Tetragonal La2Rh2Li from first principles

La2Rh2Li was derived from La2Rh2Cd (P4/mbm) by replacing Cd by Li.

Structure relaxed by r2SCAN in the program VASP. Relaxed separately: PBEsol (VASP) and the machine-learned potential PET-OMAD-S.

Computing times, on virtual CPUs of a shared server
Method | k-points | Work | Runs | Total CPU time
r2SCAN (VASP) | 4×4×8 | 4 cells of 10 atoms, relaxed | 30 | 4.3 h
PBEsol (VASP) | 4×4×8 | 4 cells of 10 atoms, relaxed, some with phonons and elastic constants | 52 | 11 h
rSCAN (VASP) | 4×4×8 | 4 cells of 10 atoms, fixed geometry | 15 | 2.2 h
PET-OMAD-S | n/a | 4 cells of 10 atoms, relaxed, some with phonons and elastic constants | 52 | under 20 s
This crystal was computed as one of a series. A total includes any relaxation, mostly from another method's geometry, and further runs for band edges, spin states, other properties or references, whose cells and meshes can differ.

The density of states is a broadened average over interpolated bands, and can be 20% or more from the value at the Fermi level itself.

The crystal is tetragonal (P4/mbm). Its primitive cell in extended XYZ format, in Å:
10
Lattice="7.771 0 0 0 7.771 0 0 0 3.8206" pbc="T T T"
Rh 2.8 6.686 0
Rh 1.085 2.8 0
Rh 6.686 4.971 0
Rh 4.971 1.085 0
Li 0 0 0
Li 3.885 3.885 0
La 5.15 6.506 1.91
La 6.506 2.621 1.91
La 1.265 5.15 1.91
La 2.621 1.265 1.91

Property | r2SCAN | PBEsol | PET-OMAD-S
Formation energy (eV/atom) | −0.559 | −0.465 | −0.564
Volume per atom (Å³) | 23.07 | 22.12 | 22.23
Bulk modulus (GPa) | n/a | 68 | 68
Density of states at E_F (states/eV per atom) | 0.69 | 0.76 | n/a
Shear modulus (GPa) | n/a | 15 | 18
Debye temperature from elasticity (K) | n/a | 173 | 189
Highest phonon at Γ (cm⁻¹) | n/a | 284 | 294

It has no band gap in r2SCAN, and the states at the Fermi level are mainly Rh d and La d. r2SCAN in the program GPAW has no result, as it didn't converge within the allowed steps. PBE in the program GPAW has no result, as it didn't converge within the allowed steps.

At 0 K, PBEsol finds no imaginary vibration at the zone centre.